Relaxed structures: AlB2N3

Hydrostatic pressure was applied to AlB2N3. The atoms and the lattice relaxed at each pressure.

AlB2N3 (Cmc21), relaxed in r2SCAN+D3(BJ) (VASP):
{"group": "Cmc2_1", "cell": {"a": 2.716, "b": 14.583, "c": 4.347}, "sites": [["Al", "4a", 0, 0.2166, 0.5135], ["B", "4a", 0, 0.1018, 0.9994], ["B", "4a", 0, 0.4524, 0.0041], ["N", "4a", 0, 0.0948, 0.6356], ["N", "4a", 0, 0.2048, 0.0918], ["N", "4a", 0, 0.4471, 0.6306]]}

AlB2N3 (Cmc21), relaxed in optB88-vdW (SIESTA):
{"group": "Cmc2_1", "cell": {"a": 2.748, "b": 14.726, "c": 4.411}, "sites": [["Al", "4a", 0, 0.2167, 0.9889], ["B", "4a", 0, 0.1018, 0.5004], ["B", "4a", 0, 0.4523, 0.4954], ["N", "4a", 0, 0.0949, 0.8637], ["N", "4a", 0, 0.2049, 0.4078], ["N", "4a", 0, 0.4472, 0.8689]]}

AlB2N3 (Cmc21), at 4 GPa, relaxed in r2SCAN (VASP):
{"group": "Cmc2_1", "cell": {"a": 2.711, "b": 14.568, "c": 4.337}, "sites": [["Al", "4a", 0, 0.2165, 0.9858], ["B", "4a", 0, 0.1017, 0.5006], ["B", "4a", 0, 0.4524, 0.4961], ["N", "4a", 0, 0.0947, 0.8646], ["N", "4a", 0, 0.2048, 0.4084], ["N", "4a", 0, 0.4471, 0.8695]]}

AlB2N3 (Cmc21), at 4 GPa, relaxed in PBEsol (VASP):
{"group": "Cmc2_1", "cell": {"a": 2.703, "b": 14.622, "c": 4.316}, "sites": [["Al", "4a", 0, 0.216, 0.9821], ["B", "4a", 0, 0.101, 0.5004], ["B", "4a", 0, 0.4526, 0.4971], ["N", "4a", 0, 0.0937, 0.8651], ["N", "4a", 0, 0.2037, 0.4105], ["N", "4a", 0, 0.4472, 0.8698]]}

AlB2N3 (Cmc21), at 4 GPa, relaxed in r2SCAN+D3(BJ) (VASP):
{"group": "Cmc2_1", "cell": {"a": 2.703, "b": 14.543, "c": 4.322}, "sites": [["Al", "4a", 0, 0.2164, 0.985], ["B", "4a", 0, 0.1016, 0.5006], ["B", "4a", 0, 0.4524, 0.4964], ["N", "4a", 0, 0.0945, 0.8648], ["N", "4a", 0, 0.2047, 0.4086], ["N", "4a", 0, 0.4471, 0.8696]]}

AlB2N3 (Cmc21), at 4 GPa, relaxed in optB88-vdW (SIESTA):
{"group": "Cmc2_1", "cell": {"a": 2.735, "b": 14.68, "c": 4.385}, "sites": [["Al", "4a", 0, 0.2165, 0.9875], ["B", "4a", 0, 0.1016, 0.5004], ["B", "4a", 0, 0.4523, 0.4959], ["N", "4a", 0, 0.0947, 0.864], ["N", "4a", 0, 0.2048, 0.4082], ["N", "4a", 0, 0.4471, 0.869]]}

AlB2N3 (Cmc21), at 8 GPa, relaxed in r2SCAN (VASP):
{"group": "Cmc2_1", "cell": {"a": 2.699, "b": 14.529, "c": 4.313}, "sites": [["Al", "4a", 0, 0.2163, 0.9843], ["B", "4a", 0, 0.1016, 0.5006], ["B", "4a", 0, 0.4524, 0.4966], ["N", "4a", 0, 0.0945, 0.865], ["N", "4a", 0, 0.2046, 0.4088], ["N", "4a", 0, 0.4471, 0.8697]]}

AlB2N3 (Cmc21), at 8 GPa, relaxed in PBEsol (VASP):
{"group": "Cmc2_1", "cell": {"a": 2.691, "b": 14.583, "c": 4.291}, "sites": [["Al", "4a", 0, 0.2159, 0.9805], ["B", "4a", 0, 0.1009, 0.5004], ["B", "4a", 0, 0.4526, 0.4976], ["N", "4a", 0, 0.0935, 0.8656], ["N", "4a", 0, 0.2036, 0.4109], ["N", "4a", 0, 0.4472, 0.8701]]}

AlB2N3 (Cmc21), at 8 GPa, relaxed in r2SCAN+D3(BJ) (VASP):
{"group": "Cmc2_1", "cell": {"a": 2.691, "b": 14.505, "c": 4.298}, "sites": [["Al", "4a", 0, 0.2162, 0.9835], ["B", "4a", 0, 0.1015, 0.5006], ["B", "4a", 0, 0.4524, 0.4969], ["N", "4a", 0, 0.0944, 0.8652], ["N", "4a", 0, 0.2046, 0.4091], ["N", "4a", 0, 0.4471, 0.8698]]}

AlB2N3 (Cmc21), at 8 GPa, relaxed in optB88-vdW (SIESTA):
{"group": "Cmc2_1", "cell": {"a": 2.722, "b": 14.636, "c": 4.359}, "sites": [["Al", "4a", 0, 0.2163, 0.5139], ["B", "4a", 0, 0.1015, 0.9996], ["B", "4a", 0, 0.4523, 0.0036], ["N", "4a", 0, 0.0945, 0.6356], ["N", "4a", 0, 0.2047, 0.0915], ["N", "4a", 0, 0.4471, 0.6308]]}

AlB2N3 (Cmc21), at 12 GPa, relaxed in r2SCAN (VASP):
{"group": "Cmc2_1", "cell": {"a": 2.687, "b": 14.493, "c": 4.289}, "sites": [["Al", "4a", 0, 0.2162, 0.9828], ["B", "4a", 0, 0.1015, 0.5006], ["B", "4a", 0, 0.4524, 0.4971], ["N", "4a", 0, 0.0943, 0.8654], ["N", "4a", 0, 0.2045, 0.4092], ["N", "4a", 0, 0.4471, 0.8699]]}

AlB2N3 (Cmc21), at 12 GPa, relaxed in PBEsol (VASP):
{"group": "Cmc2_1", "cell": {"a": 2.679, "b": 14.546, "c": 4.267}, "sites": [["Al", "4a", 0, 0.2157, 0.9788], ["B", "4a", 0, 0.1008, 0.5004], ["B", "4a", 0, 0.4526, 0.4981], ["N", "4a", 0, 0.0933, 0.866], ["N", "4a", 0, 0.2035, 0.4113], ["N", "4a", 0, 0.4472, 0.8704]]}

AlB2N3 (Cmc21), at 12 GPa, relaxed in r2SCAN+D3(BJ) (VASP):
{"group": "Cmc2_1", "cell": {"a": 2.68, "b": 14.469, "c": 4.275}, "sites": [["Al", "4a", 0, 0.2161, 0.982], ["B", "4a", 0, 0.1014, 0.5006], ["B", "4a", 0, 0.4525, 0.4974], ["N", "4a", 0, 0.0942, 0.8656], ["N", "4a", 0, 0.2044, 0.4095], ["N", "4a", 0, 0.4471, 0.87]]}

AlB2N3 (Cmc21), at 12 GPa, relaxed in optB88-vdW (SIESTA):
{"group": "Cmc2_1", "cell": {"a": 2.709, "b": 14.595, "c": 4.334}, "sites": [["Al", "4a", 0, 0.2162, 0.9846], ["B", "4a", 0, 0.1014, 0.5004], ["B", "4a", 0, 0.4523, 0.4969], ["N", "4a", 0, 0.0944, 0.8648], ["N", "4a", 0, 0.2045, 0.4089], ["N", "4a", 0, 0.4471, 0.8694]]}
